Relaxed structures: La2CuSi

Films of La2CuSi with (11-20) faces were cut to different thicknesses. Each has the bulk's composition, and bare surfaces. Indices refer to the conventional cell of the ordered crystal (R3m). The in-plane lattice was held at the bulk's, and all atoms relaxed.

The (11-20) surface of La2CuSi (R3m), 4.2 Å film, relaxed in r2SCAN:
8
Lattice="6.6491 0.1349 0 -2.8046 6.7344 0 0 0 15.0955" pbc="T T F"
La 2.134 2.042 6.241
La -1.365 3.605 6.459
Si 2.441 5.008 6.533
Cu 4.837 0.599 6.587
Cu 3.435 3.967 8.509
La 0.038 0.237 8.636
Si 3.843 1.64 8.562
La 0.732 5.409 8.855

The (11-20) surface of La2CuSi (R3m), 4.2 Å film, relaxed in PBEsol:
8
Lattice="6.2947 0.0004 0 -2.7906 6.7009 0 0 0 15.0955" pbc="T T F"
La 1.906 1.952 6.216
La -1.284 3.58 6.429
Cu 4.589 0.515 6.598
Si 2.185 4.897 6.556
Si 3.58 1.546 8.54
Cu 3.194 3.865 8.497
La 0.111 0.229 8.666
La 0.511 5.303 8.879

The (11-20) surface of La2CuSi (R3m), 6.3 Å film, relaxed in r2SCAN:
12
Lattice="6.6491 0.1349 0 -2.8046 6.7344 0 0 0 17.191" pbc="T T F"
La 2.19 2.064 6.234
La -1.34 3.575 6.475
Si 2.453 5.002 6.458
Cu 4.853 0.632 6.575
La 0.18 0.07 8.596
Si 3.993 1.718 8.596
Cu 3.192 3.96 8.596
La 0.464 5.467 8.596
Cu 4.853 0.632 10.616
La -1.34 3.575 10.716
Si 2.453 5.002 10.733
La 2.19 2.064 10.957

The (11-20) surface of La2CuSi (R3m), 6.3 Å film, relaxed in PBEsol:
12
Lattice="6.2947 0.0004 0 -2.7906 6.7009 0 0 0 17.191" pbc="T T F"
La 1.925 1.962 6.288
La -1.231 3.575 6.507
Si 2.244 4.892 6.474
Cu 4.574 0.538 6.566
La 0.195 0.076 8.596
Si 3.754 1.615 8.596
Cu 2.951 3.848 8.596
La 0.264 5.357 8.596
Cu 4.574 0.538 10.625
La -1.231 3.575 10.684
Si 2.244 4.892 10.717
La 1.925 1.962 10.903

The (11-20) surface of La2CuSi (R3m), 8.4 Å film, relaxed in r2SCAN:
16
Lattice="6.6491 0.1349 0 -2.8046 6.7344 0 0 0 19.2866" pbc="T T F"
La 2.241 2.072 6.225
Si 2.476 4.991 6.445
Cu 4.835 0.623 6.511
La -1.254 3.562 6.513
La 0.114 0.093 8.533
Si 3.969 1.699 8.601
Cu 3.275 4.015 8.594
La 0.439 5.452 8.608
Cu 4.678 0.648 10.692
La 1.841 2.084 10.679
Si 2.566 5.066 10.686
La -1.288 3.46 10.753
La 0.148 0.195 12.774
Si 3.878 1.624 12.842
Cu 3.432 3.991 12.775
La 0.838 5.439 13.061

The (11-20) surface of La2CuSi (R3m), 8.4 Å film, relaxed in PBEsol:
16
Lattice="6.2947 0.0004 0 -2.7906 6.7009 0 0 0 19.2866" pbc="T T F"
La 1.982 1.965 6.267
La -1.189 3.565 6.5
Si 2.222 4.882 6.482
Cu 4.579 0.524 6.555
La 0.196 0.107 8.583
Si 3.77 1.607 8.589
Cu 3.001 3.888 8.589
La 0.232 5.349 8.652
La 1.627 1.999 10.635
Cu 4.396 0.537 10.697
La -1.199 3.458 10.704
Si 2.375 4.958 10.697
Cu 3.184 3.874 12.731
La 0.206 0.215 12.786
Si 3.617 1.531 12.805
La 0.587 5.315 13.02
